Relaxed structures: PbSnSeTe

A uniaxial stress strained PbSnSeTe along [100]. Positive strain is tensile. Indices refer to the conventional cell of the ordered crystal (P4/mmm). The atoms and the rest of the lattice relaxed, so that the only stress is the imposed one.

PbSnSeTe (P4/mmm), -1.5% uniaxial strain along [100], relaxed in PBE (GPAW):
{"group": "Pmmm", "cell": {"a": 4.404, "b": 4.511, "c": 6.317}, "sites": [["Pb", "1a", 0, 0, 0], ["Se", "1c", 0, 0, 0.5], ["Sn", "1h", 0.5, 0.5, 0.5], ["Te", "1f", 0.5, 0.5, 0]]}

PbSnSeTe (P4/mmm), +1.5% uniaxial strain along [100], relaxed in PBE (GPAW):
{"group": "Pmmm", "cell": {"a": 4.433, "b": 4.538, "c": 6.312}, "sites": [["Pb", "1a", 0, 0, 0], ["Se", "1c", 0, 0, 0.5], ["Sn", "1h", 0.5, 0.5, 0.5], ["Te", "1f", 0.5, 0.5, 0]]}

PbSnSeTe (P4/mmm), +3% uniaxial strain along [100], relaxed in PBE (GPAW):
{"group": "Pmmm", "cell": {"a": 4.396, "b": 4.606, "c": 6.309}, "sites": [["Pb", "1a", 0, 0, 0], ["Se", "1c", 0, 0, 0.5], ["Sn", "1h", 0.5, 0.5, 0.5], ["Te", "1f", 0.5, 0.5, 0]]}

PbSnSeTe (P4/mmm), +3% uniaxial strain along [100], other dimensions held, relaxed in PBE (GPAW):
{"group": "Pmmm", "cell": {"a": 4.471, "b": 4.606, "c": 6.315}, "sites": [["Pb", "1a", 0, 0, 0], ["Se", "1c", 0, 0, 0.5], ["Sn", "1h", 0.5, 0.5, 0.5], ["Te", "1f", 0.5, 0.5, 0]]}
